Crystal record: AgAu2InSn2 (P-4m2)

This crystal was modelled from AgAu2InSb2 (P-4m2; itself made from AuIn2 by substitution) by replacing Sb by Sn.

How was it computed?
We optimised the atoms and lattice with plane-wave PBEsol in VASP, keeping the symmetry. For comparison we relaxed it with the machine-learned potential SevenNet-0, r2SCAN (VASP) and TM (VASP).

Computing times, on virtual CPUs of a shared Intel Xeon server
Method | k-points | One run
PBEsol (VASP) | 8×8×6 | 1.9 min on 1 CPU
r2SCAN (VASP) | 8×8×6 | 2.7 min on 2 CPUs
TM (VASP) | 8×8×6 | 2.6 min on 2 CPUs
HSE06 (VASP) | 8×8×6 | 16 min on 16 CPUs
SevenNet-0 | n/a | under 1 s on 1 CPU
One run is the wall time to compute the 6-atom cell from scratch, at fixed geometry with those k-points, plus any analysis of its bands, orbitals and charges, which differs between methods. HSE06 (VASP) takes its exact exchange from every second k-point along each axis.

PBEsol: This metal's shear constants change too much with the k-mesh or smearing to give. TM is Tao and Mo's meta-GGA, which comes from an expansion of the density matrix. The density of states is a broadened average over interpolated bands, and can be 20% or more from the value at the Fermi level itself.

What does the calculation predict?
Formation energy (eV/atom): PBEsol gives −0.158, SevenNet-0 gives −0.162, r2SCAN gives −0.135, TM gives −0.112
Volume per atom (Å³): PBEsol gives 22.78, SevenNet-0 gives 24.30, r2SCAN gives 23.32, TM gives 22.65
Bulk modulus (GPa): PBEsol gives 83, SevenNet-0 gives 58
Density of states at E_F (states/eV per atom): PBEsol gives 0.33, r2SCAN gives 0.32, TM gives 0.32
Highest phonon at Γ (cm⁻¹): PBEsol gives 153, SevenNet-0 gives 125

It has no band gap in PBEsol. It has none in HSE06 either.

What is known of its stability?
At 0 K, PBEsol finds no imaginary vibration at the zone centre, though SevenNet-0 finds a vibration that is very soft or unstable.

Where are the atoms?
{"space_group": "P-4m2 (No. 115)", "abc_angstrom": [4.599, 4.599, 6.463], "angles": [90, 90, 90], "sites": [["Ag", "1b", 0.5, 0.5, 0], ["In", "1d", 0, 0, 0.5], ["Sn", "1c", 0.5, 0.5, 0.5], ["Sn", "1a", 0, 0, 0], ["Au", "2g", 0, 0.5, 0.2488]]}